Relaxed structures: C14H14N4O4

Biaxial strain was applied to C14H14N4O4 in the (001) plane. Positive strain is tensile. The atoms and the rest of the lattice relaxed, so that the only stress is the imposed one.

C14H14N4O4 (P-1), relaxed in r2SCAN+D3(BJ):
{"group": "P-1", "cell": {"a": 4.635, "b": 8.604, "c": 8.862, "alpha": 107.57, "beta": 95.53, "gamma": 98.66}, "sites": [["C", "2i", 0.0419, 0.2444, 0.5321], ["C", "2i", 0.0435, 0.52, 0.2001], ["C", "2i", 0.0649, 0.0901, 0.0149], ["C", "2i", 0.164, 0.7885, 0.3728], ["C", "2i", 0.1706, 0.5243, 0.7144], ["C", "2i", 0.2143, 0.403, 0.5777], ["C", "2i", 0.2879, 0.1148, 0.9076], ["H", "2i", 0.0648, 0.1511, 0.4229], ["H", "2i", 0.0937, 0.4308, 0.0952], ["H", "2i", 0.1088, 0.8418, 0.0036], ["H", "2i", 0.1718, 0.1505, 0.1388], ["H", "2i", 0.2953, 0.6497, 0.7501], ["H", "2i", 0.3031, 0.9097, 0.4011], ["H", "2i", 0.446, 0.7119, 0.1371], ["N", "2i", 0.2052, 0.6731, 0.2414], ["N", "2i", 0.4176, 0.4299, 0.4747], ["O", "2i", 0.3549, 0.0027, 0.803], ["O", "2i", 0.4033, 0.2734, 0.9392]]}

C14H14N4O4 (P-1), relaxed in rVV10:
{"group": "P-1", "cell": {"a": 4.636, "b": 8.649, "c": 8.912, "alpha": 108.39, "beta": 95.66, "gamma": 98.14}, "sites": [["C", "2i", 0.0438, 0.2423, 0.5291], ["C", "2i", 0.045, 0.5206, 0.1998], ["C", "2i", 0.068, 0.0901, 0.0168], ["C", "2i", 0.1622, 0.791, 0.3761], ["C", "2i", 0.1689, 0.5238, 0.7149], ["C", "2i", 0.2145, 0.4018, 0.5766], ["C", "2i", 0.2874, 0.1132, 0.9069], ["H", "2i", 0.0674, 0.1484, 0.4186], ["H", "2i", 0.0969, 0.4309, 0.0938], ["H", "2i", 0.1045, 0.8379, 0.9964], ["H", "2i", 0.1818, 0.1479, 0.1408], ["H", "2i", 0.2923, 0.6498, 0.752], ["H", "2i", 0.2999, 0.913, 0.4061], ["H", "2i", 0.4448, 0.7133, 0.1375], ["N", "2i", 0.2054, 0.6749, 0.2429], ["N", "2i", 0.4176, 0.4291, 0.4735], ["O", "2i", 0.3514, 0.9994, 0.799], ["O", "2i", 0.4054, 0.2731, 0.9406]]}

C14H14N4O4 (P-1), relaxed in r2SCAN+rVV10:
{"group": "P-1", "cell": {"a": 4.624, "b": 8.544, "c": 8.813, "alpha": 107.38, "beta": 96.02, "gamma": 98.33}, "sites": [["C", "2i", 0.042, 0.2436, 0.5318], ["C", "2i", 0.0433, 0.5193, 0.1997], ["C", "2i", 0.0644, 0.0905, 0.0146], ["C", "2i", 0.1642, 0.7892, 0.3732], ["C", "2i", 0.1711, 0.525, 0.7148], ["C", "2i", 0.2147, 0.4028, 0.5778], ["C", "2i", 0.2881, 0.1148, 0.9075], ["H", "2i", 0.0647, 0.1497, 0.4221], ["H", "2i", 0.0938, 0.4296, 0.0946], ["H", "2i", 0.1107, 0.8413, 0.0056], ["H", "2i", 0.1712, 0.1518, 0.1396], ["H", "2i", 0.2958, 0.6511, 0.7508], ["H", "2i", 0.3039, 0.911, 0.4017], ["H", "2i", 0.4452, 0.7114, 0.1377], ["N", "2i", 0.2052, 0.6732, 0.2414], ["N", "2i", 0.4177, 0.4295, 0.4746], ["O", "2i", 0.3557, 0.0018, 0.8031], ["O", "2i", 0.4034, 0.2742, 0.9388]]}

C14H14N4O4 (P-1), -1.5% biaxial strain in the (001) plane, relaxed in r2SCAN+D3(BJ):
{"group": "P-1", "cell": {"a": 4.566, "b": 8.466, "c": 9.046, "alpha": 107.23, "beta": 96.06, "gamma": 98.71}, "sites": [["C", "2i", 0.0334, 0.2428, 0.5344], ["C", "2i", 0.0348, 0.5184, 0.2004], ["C", "2i", 0.0666, 0.0914, 0.0152], ["C", "2i", 0.1701, 0.7899, 0.3702], ["C", "2i", 0.1772, 0.526, 0.7134], ["C", "2i", 0.2126, 0.4029, 0.5783], ["C", "2i", 0.288, 0.1171, 0.9087], ["H", "2i", 0.0491, 0.1484, 0.4263], ["H", "2i", 0.0778, 0.4283, 0.096], ["H", "2i", 0.1097, 0.8386, 0.0011], ["H", "2i", 0.1792, 0.1509, 0.1363], ["H", "2i", 0.3067, 0.6527, 0.7479], ["H", "2i", 0.314, 0.9122, 0.3965], ["H", "2i", 0.441, 0.7083, 0.1355], ["N", "2i", 0.2027, 0.6729, 0.2401], ["N", "2i", 0.4152, 0.429, 0.4759], ["O", "2i", 0.3491, 0.0037, 0.8042], ["O", "2i", 0.4096, 0.2778, 0.941]]}

C14H14N4O4 (P-1), -1.5% biaxial strain in the (001) plane, relaxed in rVV10:
{"group": "P-1", "cell": {"a": 4.563, "b": 8.513, "c": 9.118, "alpha": 108.22, "beta": 96.01, "gamma": 98.07}, "sites": [["C", "2i", 0.0339, 0.2409, 0.5298], ["C", "2i", 0.0368, 0.5199, 0.2004], ["C", "2i", 0.0695, 0.0914, 0.0167], ["C", "2i", 0.17, 0.7926, 0.3753], ["C", "2i", 0.1755, 0.5247, 0.7141], ["C", "2i", 0.2123, 0.4015, 0.5766], ["C", "2i", 0.2871, 0.1148, 0.9076], ["H", "2i", 0.0498, 0.1464, 0.4199], ["H", "2i", 0.0812, 0.4298, 0.0943], ["H", "2i", 0.1058, 0.8348, 0.9943], ["H", "2i", 0.1888, 0.1486, 0.1375], ["H", "2i", 0.3046, 0.6519, 0.7508], ["H", "2i", 0.3128, 0.9156, 0.4042], ["H", "2i", 0.4411, 0.7108, 0.1369], ["N", "2i", 0.2041, 0.6754, 0.2427], ["N", "2i", 0.4156, 0.4283, 0.4746], ["O", "2i", 0.3451, 0.9995, 0.7998], ["O", "2i", 0.4109, 0.2766, 0.9414]]}

C14H14N4O4 (P-1), -1.5% biaxial strain in the (001) plane, relaxed in r2SCAN+rVV10:
{"group": "P-1", "cell": {"a": 4.552, "b": 8.417, "c": 8.994, "alpha": 107.05, "beta": 96.54, "gamma": 98.39}, "sites": [["C", "2i", 0.0336, 0.242, 0.5342], ["C", "2i", 0.0352, 0.5178, 0.2], ["C", "2i", 0.0659, 0.0918, 0.015], ["C", "2i", 0.1704, 0.7905, 0.3703], ["C", "2i", 0.1773, 0.5266, 0.7138], ["C", "2i", 0.2129, 0.4026, 0.5784], ["C", "2i", 0.2885, 0.1175, 0.9089], ["H", "2i", 0.0495, 0.1471, 0.4257], ["H", "2i", 0.0787, 0.4273, 0.0953], ["H", "2i", 0.1122, 0.8384, 0.003], ["H", "2i", 0.1781, 0.1521, 0.1373], ["H", "2i", 0.3068, 0.6539, 0.7485], ["H", "2i", 0.3146, 0.9133, 0.3968], ["H", "2i", 0.4404, 0.7076, 0.1358], ["N", "2i", 0.2032, 0.6728, 0.24], ["N", "2i", 0.4154, 0.4287, 0.4758], ["O", "2i", 0.3506, 0.0033, 0.8046], ["O", "2i", 0.4095, 0.2787, 0.941]]}

C14H14N4O4 (P-1), +1.5% biaxial strain in the (001) plane, relaxed in r2SCAN+D3(BJ):
{"group": "P-1", "cell": {"a": 4.704, "b": 8.7, "c": 8.727, "alpha": 107.78, "beta": 98.73, "gamma": 95.01}, "sites": [["C", "2i", 0.0502, 0.5305, 0.2455], ["C", "2i", 0.0509, 0.2004, 0.5219], ["C", "2i", 0.0639, 0.0148, 0.0889], ["C", "2i", 0.1577, 0.3749, 0.7878], ["C", "2i", 0.1647, 0.7149, 0.5226], ["C", "2i", 0.2161, 0.5773, 0.4029], ["C", "2i", 0.2873, 0.9062, 0.1128], ["H", "2i", 0.08, 0.4208, 0.1531], ["H", "2i", 0.1066, 0.005, 0.8442], ["H", "2i", 0.1075, 0.0955, 0.4336], ["H", "2i", 0.1668, 0.141, 0.1495], ["H", "2i", 0.2846, 0.7513, 0.6469], ["H", "2i", 0.2923, 0.4046, 0.9082], ["H", "2i", 0.4499, 0.1386, 0.7153], ["N", "2i", 0.2068, 0.2428, 0.674], ["N", "2i", 0.4199, 0.4737, 0.4306], ["O", "2i", 0.358, 0.8012, 0.0021], ["O", "2i", 0.3987, 0.9376, 0.2697]]}

C14H14N4O4 (P-1), +1.5% biaxial strain in the (001) plane, relaxed in rVV10:
{"group": "P-1", "cell": {"a": 4.701, "b": 8.743, "c": 8.773, "alpha": 108.77, "beta": 98.1, "gamma": 95.11}, "sites": [["C", "2i", 0.0522, 0.5263, 0.2432], ["C", "2i", 0.0531, 0.2, 0.523], ["C", "2i", 0.0665, 0.0166, 0.089], ["C", "2i", 0.1561, 0.3796, 0.7907], ["C", "2i", 0.1626, 0.7157, 0.5216], ["C", "2i", 0.2163, 0.5758, 0.4015], ["C", "2i", 0.2877, 0.9057, 0.1107], ["H", "2i", 0.0833, 0.4148, 0.1503], ["H", "2i", 0.1033, 0.9986, 0.8406], ["H", "2i", 0.1117, 0.0936, 0.4343], ["H", "2i", 0.1752, 0.1433, 0.1477], ["H", "2i", 0.2815, 0.7543, 0.6466], ["H", "2i", 0.2891, 0.4118, 0.912], ["H", "2i", 0.4495, 0.1397, 0.7173], ["N", "2i", 0.2077, 0.2451, 0.6763], ["N", "2i", 0.4201, 0.4722, 0.4298], ["O", "2i", 0.3577, 0.7981, 0.9979], ["O", "2i", 0.3997, 0.9384, 0.2688]]}

C14H14N4O4 (P-1), +1.5% biaxial strain in the (001) plane, relaxed in r2SCAN+rVV10:
{"group": "P-1", "cell": {"a": 4.69, "b": 8.653, "c": 8.676, "alpha": 107.65, "beta": 98.41, "gamma": 95.5}, "sites": [["C", "2i", 0.0505, 0.5302, 0.2446], ["C", "2i", 0.0509, 0.2, 0.5213], ["C", "2i", 0.0633, 0.0145, 0.0893], ["C", "2i", 0.1579, 0.3752, 0.7885], ["C", "2i", 0.1651, 0.7153, 0.5232], ["C", "2i", 0.2165, 0.5774, 0.4027], ["C", "2i", 0.2878, 0.9062, 0.1128], ["H", "2i", 0.0801, 0.42, 0.1517], ["H", "2i", 0.1078, 0.0948, 0.4324], ["H", "2i", 0.1088, 0.0072, 0.8439], ["H", "2i", 0.1661, 0.1418, 0.151], ["H", "2i", 0.285, 0.752, 0.6482], ["H", "2i", 0.2929, 0.4053, 0.9094], ["H", "2i", 0.4493, 0.1392, 0.7148], ["N", "2i", 0.2069, 0.2428, 0.674], ["N", "2i", 0.4201, 0.4736, 0.4302], ["O", "2i", 0.3597, 0.8018, 0.0011], ["O", "2i", 0.3985, 0.9372, 0.2703]]}

C14H14N4O4 (P-1), +3% biaxial strain in the (001) plane, relaxed in r2SCAN+D3(BJ):
{"group": "P-1", "cell": {"a": 4.773, "b": 8.542, "c": 8.856, "alpha": 108.13, "beta": 98.73, "gamma": 94.3}, "sites": [["C", "2i", 0.0597, 0.2012, 0.5248], ["C", "2i", 0.0597, 0.5281, 0.2461], ["C", "2i", 0.0624, 0.0144, 0.0876], ["C", "2i", 0.1506, 0.3781, 0.7879], ["C", "2i", 0.1575, 0.7151, 0.5202], ["C", "2i", 0.2179, 0.5764, 0.4024], ["C", "2i", 0.2866, 0.9044, 0.1104], ["H", "2i", 0.0977, 0.418, 0.1549], ["H", "2i", 0.1053, 0.0069, 0.8468], ["H", "2i", 0.1232, 0.0961, 0.4377], ["H", "2i", 0.1605, 0.1429, 0.1491], ["H", "2i", 0.272, 0.7526, 0.6436], ["H", "2i", 0.28, 0.4097, 0.9075], ["H", "2i", 0.4541, 0.141, 0.7195], ["N", "2i", 0.2087, 0.2452, 0.6759], ["N", "2i", 0.4226, 0.4725, 0.4312], ["O", "2i", 0.3614, 0.7991, 0.0008], ["O", "2i", 0.3938, 0.9356, 0.2653]]}

C14H14N4O4 (P-1), +3% biaxial strain in the (001) plane, relaxed in rVV10:
{"group": "P-1", "cell": {"a": 4.771, "b": 8.576, "c": 8.903, "alpha": 109.13, "beta": 98.1, "gamma": 94.45}, "sites": [["C", "2i", 0.0614, 0.2004, 0.5255], ["C", "2i", 0.0624, 0.5244, 0.2438], ["C", "2i", 0.0644, 0.0159, 0.0877], ["C", "2i", 0.1484, 0.3823, 0.7907], ["C", "2i", 0.1559, 0.7162, 0.5196], ["C", "2i", 0.2186, 0.5752, 0.4011], ["C", "2i", 0.2875, 0.9042, 0.1085], ["H", "2i", 0.1021, 0.4125, 0.1519], ["H", "2i", 0.1033, 0.002, 0.8441], ["H", "2i", 0.127, 0.0939, 0.4377], ["H", "2i", 0.1668, 0.1454, 0.1481], ["H", "2i", 0.2694, 0.7559, 0.6436], ["H", "2i", 0.2761, 0.4162, 0.9112], ["H", "2i", 0.4534, 0.1417, 0.7213], ["N", "2i", 0.2091, 0.2471, 0.6778], ["N", "2i", 0.4234, 0.4713, 0.4303], ["O", "2i", 0.3628, 0.7966, 0.9968], ["O", "2i", 0.3946, 0.9365, 0.2647]]}

C14H14N4O4 (P-1), +3% biaxial strain in the (001) plane, relaxed in r2SCAN+rVV10:
{"group": "P-1", "cell": {"a": 4.758, "b": 8.497, "c": 8.805, "alpha": 108.04, "beta": 98.41, "gamma": 94.78}, "sites": [["C", "2i", 0.0592, 0.2006, 0.524], ["C", "2i", 0.06, 0.528, 0.2453], ["C", "2i", 0.061, 0.0135, 0.088], ["C", "2i", 0.1508, 0.3782, 0.7885], ["C", "2i", 0.1584, 0.7157, 0.521], ["C", "2i", 0.2185, 0.5767, 0.4022], ["C", "2i", 0.287, 0.9044, 0.1104], ["H", "2i", 0.0978, 0.4174, 0.1535], ["H", "2i", 0.109, 0.0111, 0.8477], ["H", "2i", 0.1229, 0.0953, 0.4362], ["H", "2i", 0.1574, 0.1432, 0.1517], ["H", "2i", 0.2732, 0.7536, 0.6449], ["H", "2i", 0.2808, 0.4102, 0.9086], ["H", "2i", 0.4535, 0.1415, 0.719], ["N", "2i", 0.2087, 0.245, 0.6757], ["N", "2i", 0.4233, 0.4727, 0.4307], ["O", "2i", 0.3633, 0.7997, 0.9998], ["O", "2i", 0.3935, 0.935, 0.2659]]}

C14H14N4O4 (P-1), +3% biaxial strain in the (001) plane, other dimensions held, relaxed in r2SCAN+D3(BJ):
{"group": "P-1", "cell": {"a": 4.778, "b": 8.855, "c": 8.889, "alpha": 108.03, "beta": 95.71, "gamma": 98.75}, "sites": [["C", "2i", 0.0377, 0.525, 0.2042], ["C", "2i", 0.0557, 0.2487, 0.5288], ["C", "2i", 0.0661, 0.0872, 0.0124], ["C", "2i", 0.1466, 0.7856, 0.3788], ["C", "2i", 0.1723, 0.5208, 0.7131], ["C", "2i", 0.2207, 0.4043, 0.5762], ["C", "2i", 0.2869, 0.1054, 0.9055], ["H", "2i", 0.0817, 0.158, 0.4201], ["H", "2i", 0.0881, 0.4379, 0.0996], ["H", "2i", 0.0993, 0.8463, 0.0101], ["H", "2i", 0.1694, 0.1503, 0.1362], ["H", "2i", 0.2785, 0.9053, 0.4111], ["H", "2i", 0.2902, 0.6441, 0.7514], ["H", "2i", 0.454, 0.7273, 0.1401], ["N", "2i", 0.1934, 0.6753, 0.2471], ["N", "2i", 0.4189, 0.4318, 0.474], ["O", "2i", 0.3537, 0.9936, 0.8053], ["O", "2i", 0.4009, 0.26, 0.9333]]}

C14H14N4O4 (P-1), +3% biaxial strain in the (001) plane, other dimensions held, relaxed in rVV10:
{"group": "P-1", "cell": {"a": 4.776, "b": 8.903, "c": 8.948, "alpha": 108.93, "beta": 95.79, "gamma": 98.11}, "sites": [["C", "2i", 0.0397, 0.5257, 0.2038], ["C", "2i", 0.0567, 0.247, 0.5252], ["C", "2i", 0.0688, 0.0873, 0.0144], ["C", "2i", 0.1459, 0.7878, 0.3829], ["C", "2i", 0.1704, 0.5201, 0.7139], ["C", "2i", 0.2206, 0.4032, 0.575], ["C", "2i", 0.2863, 0.1039, 0.9049], ["H", "2i", 0.0835, 0.1559, 0.4149], ["H", "2i", 0.0916, 0.4383, 0.0978], ["H", "2i", 0.0959, 0.8422, 0.0025], ["H", "2i", 0.1785, 0.1476, 0.1385], ["H", "2i", 0.2768, 0.9082, 0.4175], ["H", "2i", 0.2877, 0.6438, 0.7542], ["H", "2i", 0.4542, 0.7286, 0.1408], ["N", "2i", 0.1947, 0.6771, 0.2491], ["N", "2i", 0.4189, 0.4312, 0.4728], ["O", "2i", 0.3513, 0.9904, 0.8016], ["O", "2i", 0.4015, 0.2598, 0.9343]]}

C14H14N4O4 (P-1), +3% biaxial strain in the (001) plane, other dimensions held, relaxed in r2SCAN+rVV10:
{"group": "P-1", "cell": {"a": 4.764, "b": 8.804, "c": 8.842, "alpha": 107.83, "beta": 96.21, "gamma": 98.43}, "sites": [["C", "2i", 0.0375, 0.5243, 0.2037], ["C", "2i", 0.0554, 0.2481, 0.5287], ["C", "2i", 0.0653, 0.0876, 0.0121], ["C", "2i", 0.147, 0.786, 0.3787], ["C", "2i", 0.1728, 0.5214, 0.7135], ["C", "2i", 0.221, 0.4042, 0.5764], ["C", "2i", 0.287, 0.1057, 0.9056], ["H", "2i", 0.0811, 0.1569, 0.4195], ["H", "2i", 0.088, 0.4367, 0.0989], ["H", "2i", 0.102, 0.8462, 0.0123], ["H", "2i", 0.1682, 0.1516, 0.1369], ["H", "2i", 0.2796, 0.9062, 0.4113], ["H", "2i", 0.291, 0.6452, 0.752], ["H", "2i", 0.4539, 0.7264, 0.1403], ["N", "2i", 0.1936, 0.6752, 0.2468], ["N", "2i", 0.4189, 0.4316, 0.4739], ["O", "2i", 0.3548, 0.9933, 0.8057], ["O", "2i", 0.4004, 0.261, 0.9331]]}
